Relaxed structures: HfWCSi

Biaxial strain was applied to HfWCSi in the (0001) plane. Positive strain is tensile. Indices refer to the conventional cell of the ordered crystal (R3m). The atoms and the rest of the lattice relaxed, so that the only stress is the imposed one.

HfWCSi (R3m), -1.6% biaxial strain in the (0001) plane, relaxed in r2SCAN (VASP):
{"group": "R3m", "cell": {"a": 3.192, "c": 19.1}, "sites": [["C", "3a", 0, 0, 0.2553], ["Hf", "3a", 0, 0, 0.5228], ["Si", "3a", 0, 0, 0.7424], ["W", "3a", 0, 0, 0.9794]]}

HfWCSi (R3m), -1.6% biaxial strain in the (0001) plane, relaxed in PBEsol (VASP):
{"group": "R3m", "cell": {"a": 3.142, "c": 19.413}, "sites": [["C", "3a", 0, 0, 0.7447], ["Hf", "3a", 0, 0, 0.4771], ["Si", "3a", 0, 0, 0.2568], ["W", "3a", 0, 0, 0.0214]]}

HfWCSi (R3m), -0.8% biaxial strain in the (0001) plane, relaxed in r2SCAN (VASP):
{"group": "R3m", "cell": {"a": 3.218, "c": 18.916}, "sites": [["C", "3a", 0, 0, 0.2554], ["Hf", "3a", 0, 0, 0.5228], ["Si", "3a", 0, 0, 0.7422], ["W", "3a", 0, 0, 0.9796]]}

HfWCSi (R3m), -0.8% biaxial strain in the (0001) plane, relaxed in PBEsol (VASP):
{"group": "R3m", "cell": {"a": 3.167, "c": 19.22}, "sites": [["C", "3a", 0, 0, 0.2554], ["Hf", "3a", 0, 0, 0.5229], ["Si", "3a", 0, 0, 0.743], ["W", "3a", 0, 0, 0.9787]]}

HfWCSi (R3m), +0.8% biaxial strain in the (0001) plane, relaxed in r2SCAN (VASP):
{"group": "R3m", "cell": {"a": 3.27, "c": 18.586}, "sites": [["C", "3a", 0, 0, 0.7444], ["Hf", "3a", 0, 0, 0.4773], ["Si", "3a", 0, 0, 0.2581], ["W", "3a", 0, 0, 0.0202]]}

HfWCSi (R3m), +0.8% biaxial strain in the (0001) plane, relaxed in PBEsol (VASP):
{"group": "R3m", "cell": {"a": 3.218, "c": 18.845}, "sites": [["C", "3a", 0, 0, 0.7444], ["Hf", "3a", 0, 0, 0.4772], ["Si", "3a", 0, 0, 0.2574], ["W", "3a", 0, 0, 0.021]]}

HfWCSi (R3m), +1.6% biaxial strain in the (0001) plane, relaxed in r2SCAN (VASP):
{"group": "R3m", "cell": {"a": 3.296, "c": 18.441}, "sites": [["C", "3a", 0, 0, 0.2557], ["Hf", "3a", 0, 0, 0.5226], ["Si", "3a", 0, 0, 0.7418], ["W", "3a", 0, 0, 0.9799]]}

HfWCSi (R3m), +1.6% biaxial strain in the (0001) plane, relaxed in PBEsol (VASP):
{"group": "R3m", "cell": {"a": 3.244, "c": 18.667}, "sites": [["C", "3a", 0, 0, 0.7443], ["Hf", "3a", 0, 0, 0.4773], ["Si", "3a", 0, 0, 0.2575], ["W", "3a", 0, 0, 0.0209]]}

HfWCSi (R3m), +1.6% biaxial strain in the (0001) plane, other dimensions held, relaxed in r2SCAN (VASP):
{"group": "R3m", "cell": {"a": 3.296, "c": 18.741}, "sites": [["C", "3a", 0, 0, 0.2557], ["Hf", "3a", 0, 0, 0.5234], ["Si", "3a", 0, 0, 0.7415], ["W", "3a", 0, 0, 0.9794]]}

HfWCSi (R3m), +1.6% biaxial strain in the (0001) plane, other dimensions held, relaxed in PBEsol (VASP):
{"group": "R3m", "cell": {"a": 3.244, "c": 19.029}, "sites": [["C", "3a", 0, 0, 0.7442], ["Hf", "3a", 0, 0, 0.4765], ["Si", "3a", 0, 0, 0.2578], ["W", "3a", 0, 0, 0.0215]]}
